Computed properties of Cu2Ag2Cl3Br (R3m)

This crystal was derived from Li2Ag2Cl3Br (R3m; itself made from LiCl by substitution) by replacing Li by Cu.

Quantum ESPRESSO relaxed the cell in PBEsol, with GBRV 1.5 ultrasoft PBEsol pseudopotentials, cutoffs of 50 Ry for the orbitals and 400 Ry for the density, and Gaussian smearing of 0.02 eV. That geometry also served for the hybrid HSE06 (VASP) and LAK (VASP). A copy was also relaxed with the machine-learned potential SevenNet-0+D3(BJ).

Computing times, on virtual CPUs of a shared server
Method | k-points | One run
PBEsol (Quantum ESPRESSO) | 7×7×7 | 2.9 min on 8 CPUs
LAK (VASP) | 7×7×7 | not given
HSE06 (VASP) | 4×4×4 | not given
SevenNet-0+D3(BJ) | n/a | under 1 s on 1 CPU
One run is the wall time to compute the 8-atom cell from scratch, at fixed geometry with those k-points, plus any analysis of its bands, orbitals and charges, which differs between methods.

A machine-learned potential finds that this structure, once disturbed, distorts and gains at least 89 meV per atom. The formation energy's elemental references include the Br2 molecule.

The crystal is trigonal (R3m). Its primitive cell in POSCAR format:
Cu2Ag2Cl3Br
1.0
1.826 3.1628 0
-1.826 3.1628 0
0 -2.1085 12.7354
Cu Cl Br Ag
2 3 1 2
Direct
0.9993 0.9993 0.9978
0.503 0.503 0.5091
0.872 0.872 0.6159
0.6299 0.6299 0.8897
0.3674 0.3674 0.1023
0.1298 0.1298 0.3894
0.7473 0.7473 0.2419
0.2513 0.2513 0.7539

At 0 K, SevenNet-0+D3(BJ) finds it unstable, with imaginary vibration at the zone centre (down to 37i cm⁻¹).

Property | Method and value
Band gap (eV) | PBEsol gives 0.07, HSE06 gives 1.85, LAK gives 0.96
Formation energy (eV/atom) | PBEsol gives −0.321, SevenNet-0+D3(BJ) gives −0.390
Volume per atom (Å³) | PBEsol gives 18.39, SevenNet-0+D3(BJ) gives 19.03
Harmonic-mean electron mass (m_e) | LAK gives 0.291

The PBEsol gap is so narrow that the bands may be crossed or inverted.